Orthorhombic InGa3PAs2Sb from first principles

This crystal was derived from In4PAs2Sb (Pmm2; itself made from In2PAs by substitution) by replacing 75% of the In by Ga in an ordered pattern.

How was it computed?
PBEsol: plane-wave DFT (VASP), gave the structure
HSE06: hybrid DFT (VASP), at the PBEsol geometry
MACE-MPA-0: machine-learned potential, relaxed for itself

Computing times, on virtual CPUs of a shared server
Method | k-points | One run
PBEsol (VASP) | 6×3×4 | 2.1 min on 1 CPU
r2SCAN (VASP) | 6×3×4 | 7.5 min on 1 CPU
HSE06 (VASP) | 3×2×2 | 2.9 min on 4 CPUs
MACE-MPA-0 | n/a | under 1 s on 1 CPU
One run is the wall time to compute the 8-atom cell from scratch, at fixed geometry with those k-points, plus any analysis of its bands, orbitals and charges, which differs between methods.

The formation energy's elemental references include orthorhombic P.

Where are the atoms?
The crystal is orthorhombic (Pmm2). Its primitive cell in POSCAR format:
InGa3PAs2Sb
1.0
4.1243 0 0
0 8.2265 0
0 0 5.8236
P As Ga In Sb
1 2 3 1 1
Direct
0 0 0.4706
0.5 0.2502 0.0099
0.5 0.7498 0.0099
0 0.2383 0.2456
0 0.7617 0.2456
0.5 0.5 0.7821
0.5 0 0.7271
0 0.5 0.5093

What does the calculation predict?
Band gap (eV): PBEsol gives 0.11, HSE06 gives 1.05
Formation energy (eV/atom): PBEsol gives −0.232, MACE-MPA-0 gives −0.275
Volume per atom (Å³): PBEsol gives 24.70, MACE-MPA-0 gives 25.81
Bulk modulus (GPa): PBEsol gives 64, MACE-MPA-0 gives 58

The PBEsol gap is so narrow that the bands may be crossed or inverted. The tight-binding model GFN1-xTB has no result, as it failed a test of convergence.

What is known of its stability?
At 0 K, PBEsol finds no imaginary vibration at the zone centre.